PdRhSe3 (R-3)

The starting structure is a calculated one from the Alexandria database (agm003707848).

Method
Our DFT code relaxed the cell in r2SCAN, with our DFT code's soft PAW datasets, plane waves to 500 eV, Gaussian smearing of 0.1 eV. That geometry also served for the hybrid HSE06 (our DFT code). A copy was also relaxed with PBEsol (our DFT code) and the machine-learned potential PET-OMAD-S.

Computing times, on virtual CPUs of a shared AMD EPYC server
Method | k-points | One run
r2SCAN (our DFT code) | 6×6×6 | 91 s on 1 CPU
r2SCAN (VASP) | 6×6×6 | not given
PBEsol (our DFT code) | 6×6×6 | 64 s on 1 CPU
r2SCAN+SOC (our DFT code) | 6×6×6 | 98 s on 2 CPUs
HSE06 (our DFT code) | 6×6×6 | 75 s on 8 CPUs
PET-OMAD-S | n/a | under 1 s on 1 CPU
One run is the wall time to compute the 10-atom cell from scratch, at fixed geometry with those k-points, plus any analysis of its bands, orbitals and charges, which differs between methods.

HSE06 tends to make a metal's bands too wide and its moments too large, so a GGA is often nearer to measurement. The density of states is a broadened average over interpolated bands, and can be 20% or more from the value at the Fermi level itself.

Structure
Trigonal, R-3 (No. 148, hexagonal axes), with a = 6.391 Å, c = 16.778 Å
Se 18f (0.0060, 0.3054, 0.2520)
Rh 6c (0, 0, 0.3476)
Pd 6c (0, 0, 0.1500)

Properties
Property | Method and value
Formation energy (eV/atom) | r2SCAN gives −0.386, PBEsol gives −0.353, PET-OMAD-S gives −0.373
Volume per atom (Å³) | r2SCAN gives 19.78, PBEsol gives 19.22, PET-OMAD-S gives 19.11
Bulk modulus (GPa) | PBEsol gives 118, PET-OMAD-S gives 114
Density of states at E_F (states/eV per atom) | r2SCAN gives 0.57, HSE06 gives 0.47, PBEsol gives 0.61
Shear modulus (GPa) | PBEsol gives 27, PET-OMAD-S gives 32
Debye temperature from elasticity (K) | PBEsol gives 234, PET-OMAD-S gives 255
Highest phonon at Γ (cm⁻¹) | PBEsol gives 242, PET-OMAD-S gives 242

It has no band gap in r2SCAN, and the states at the Fermi level are mainly Se p, Pd d and Rh d. It has none in HSE06 either.

Stability
At 0 K, PBEsol finds no imaginary vibration at the zone centre.